Relaxed structures: ZrTiZnGa

Biaxial strain was applied to ZrTiZnGa in the (001) plane. Positive strain is tensile. The atoms and the rest of the lattice relaxed, so that the only stress is the imposed one.

ZrTiZnGa (I-4m2), relaxed in PBEsol (GPAW):
{"group": "I-4m2", "cell": {"a": 4.132, "c": 7.722}, "sites": [["Ga", "2c", 0, 0.5, 0.25], ["Ti", "2b", 0, 0, 0.5], ["Zn", "2d", 0, 0.5, 0.75], ["Zr", "2a", 0, 0, 0]]}

ZrTiZnGa (I-4m2), -1.2% biaxial strain in the (001) plane, relaxed in r2SCAN (VASP):
{"group": "I-4m2", "cell": {"a": 4.128, "c": 7.867}, "sites": [["Ga", "2c", 0, 0.5, 0.25], ["Ti", "2b", 0, 0, 0.5], ["Zn", "2d", 0, 0.5, 0.75], ["Zr", "2a", 0, 0, 0]]}

ZrTiZnGa (I-4m2), -1.2% biaxial strain in the (001) plane, relaxed in PBEsol (GPAW):
{"group": "I-4m2", "cell": {"a": 4.082, "c": 7.838}, "sites": [["Ga", "2c", 0, 0.5, 0.25], ["Ti", "2b", 0, 0, 0.5], ["Zn", "2d", 0, 0.5, 0.75], ["Zr", "2a", 0, 0, 0]]}

ZrTiZnGa (I-4m2), -1.2% biaxial strain in the (001) plane, relaxed in LDA (SIESTA):
{"group": "I-4m2", "cell": {"a": 4.023, "c": 7.787}, "sites": [["Ga", "2c", 0, 0.5, 0.25], ["Ti", "2b", 0, 0, 0.5], ["Zn", "2d", 0, 0.5, 0.75], ["Zr", "2a", 0, 0, 0]]}

ZrTiZnGa (I-4m2), -2.4% biaxial strain in the (001) plane, relaxed in r2SCAN (VASP):
{"group": "I-4m2", "cell": {"a": 4.078, "c": 7.985}, "sites": [["Ga", "2c", 0, 0.5, 0.25], ["Ti", "2b", 0, 0, 0.5], ["Zn", "2d", 0, 0.5, 0.75], ["Zr", "2a", 0, 0, 0]]}

ZrTiZnGa (I-4m2), -2.4% biaxial strain in the (001) plane, relaxed in PBEsol (GPAW):
{"group": "I-4m2", "cell": {"a": 4.032, "c": 7.956}, "sites": [["Ga", "2c", 0, 0.5, 0.25], ["Ti", "2b", 0, 0, 0.5], ["Zn", "2d", 0, 0.5, 0.75], ["Zr", "2a", 0, 0, 0]]}

ZrTiZnGa (I-4m2), -2.4% biaxial strain in the (001) plane, relaxed in LDA (SIESTA):
{"group": "I-4m2", "cell": {"a": 3.975, "c": 7.899}, "sites": [["Ga", "2c", 0, 0.5, 0.25], ["Ti", "2b", 0, 0, 0.5], ["Zn", "2d", 0, 0.5, 0.75], ["Zr", "2a", 0, 0, 0]]}

ZrTiZnGa (I-4m2), -3.6% biaxial strain in the (001) plane, relaxed in r2SCAN (VASP):
{"group": "I-4m2", "cell": {"a": 4.028, "c": 8.101}, "sites": [["Ga", "2c", 0, 0.5, 0.25], ["Ti", "2b", 0, 0, 0.5], ["Zn", "2d", 0, 0.5, 0.75], ["Zr", "2a", 0, 0, 0]]}

ZrTiZnGa (I-4m2), -3.6% biaxial strain in the (001) plane, relaxed in PBEsol (GPAW):
{"group": "I-4m2", "cell": {"a": 3.983, "c": 8.071}, "sites": [["Ga", "2c", 0, 0.5, 0.25], ["Ti", "2b", 0, 0, 0.5], ["Zn", "2d", 0, 0.5, 0.75], ["Zr", "2a", 0, 0, 0]]}

ZrTiZnGa (I-4m2), -3.6% biaxial strain in the (001) plane, relaxed in LDA (SIESTA):
{"group": "I-4m2", "cell": {"a": 3.926, "c": 8.013}, "sites": [["Ga", "2c", 0, 0.5, 0.25], ["Ti", "2b", 0, 0, 0.5], ["Zn", "2d", 0, 0.5, 0.75], ["Zr", "2a", 0, 0, 0]]}

ZrTiZnGa (I-4m2), -3.6% biaxial strain in the (001) plane, other dimensions held, relaxed in r2SCAN (VASP):
{"group": "I-4m2", "cell": {"a": 4.028, "c": 7.754}, "sites": [["Ga", "2c", 0, 0.5, 0.25], ["Ti", "2b", 0, 0, 0.5], ["Zn", "2d", 0, 0.5, 0.75], ["Zr", "2a", 0, 0, 0]]}

ZrTiZnGa (I-4m2), -3.6% biaxial strain in the (001) plane, other dimensions held, relaxed in PBEsol (GPAW):
{"group": "I-4m2", "cell": {"a": 3.983, "c": 7.722}, "sites": [["Ga", "2c", 0, 0.5, 0.25], ["Ti", "2b", 0, 0, 0.5], ["Zn", "2d", 0, 0.5, 0.75], ["Zr", "2a", 0, 0, 0]]}

ZrTiZnGa (I-4m2), -3.6% biaxial strain in the (001) plane, other dimensions held, relaxed in LDA (SIESTA):
{"group": "I-4m2", "cell": {"a": 3.926, "c": 7.67}, "sites": [["Ga", "2c", 0, 0.5, 0.25], ["Ti", "2b", 0, 0, 0.5], ["Zn", "2d", 0, 0.5, 0.75], ["Zr", "2a", 0, 0, 0]]}
